Crystal record: Pb4ZnSSe4 (R3m)

This crystal was modelled from Cd4ZnSSe4 (R3m; itself made from CdSe by substitution) by replacing Cd by Pb.

Method
Our DFT code relaxed the cell in r2SCAN, with our DFT code's soft PAW datasets, plane waves to 500 eV, Gaussian smearing of 0.02 eV. That geometry also served for the hybrid HSE06 (VASP). A copy was also relaxed with PBEsol (our DFT code).

Computing times, on virtual CPUs of a shared AMD EPYC server
Method | k-points | One run
r2SCAN (our DFT code) | 6×6×6 | 1.8 min on 1 CPU
PBEsol (our DFT code) | 6×6×6 | 72 s on 1 CPU
SCAN (VASP) | 6×6×6 | not given
SCAN+rVV10 (VASP) | 6×6×6 | not given
PBE0 (VASP) | 4×4×4 | not given
HSE06 (VASP) | 4×4×4 | not given
One run is the wall time to compute the 10-atom cell from scratch, at fixed geometry with those k-points, plus any analysis of its bands, orbitals and charges, which differs between methods.

The cell's proportions changed by 33% as it relaxed. A machine-learned potential finds that this structure, once disturbed, distorts and gains at least 95 meV per atom. Spin-orbit coupling is left out of the properties listed below, though the crystal holds Pb. The formation energy's elemental references include the S8 molecule.

Structure
Trigonal, R3m (No. 160, hexagonal axes), with a = 4.105 Å, c = 69.864 Å
S 3a (0, 0, 0.9460)
Zn 3a (0, 0, 0.1996)
Se 3a (0, 0, 0.3505), 3a (0, 0, 0.7561), 3a (0, 0, 0.1616), 3a (0, 0, 0.5414)
Pb 3a (0, 0, 0.9950), 3a (0, 0, 0.4006), 3a (0, 0, 0.8063), 3a (0, 0, 0.5929)

Properties
Property | r2SCAN | HSE06 | PBEsol
Band gap (eV) | 0.91 | 1.20 | 0.49
Formation energy (eV/atom) | −0.531 | n/a | −0.361
Volume per atom (Å³) | 33.98 | n/a | 32.61
Harmonic-mean electron mass (m_e) | 0.828 | n/a | 0.655

In r2SCAN the gap is indirect; the conduction edge is mainly Pb p and Se p. PBE0 typically makes a semiconductor's gap 0.5 eV too wide. The hybrid PBE0 in the program VASP disagrees on the band gap, giving 1.86 eV.

Stability
At 0 K, r2SCAN finds a vibration that is very soft or unstable.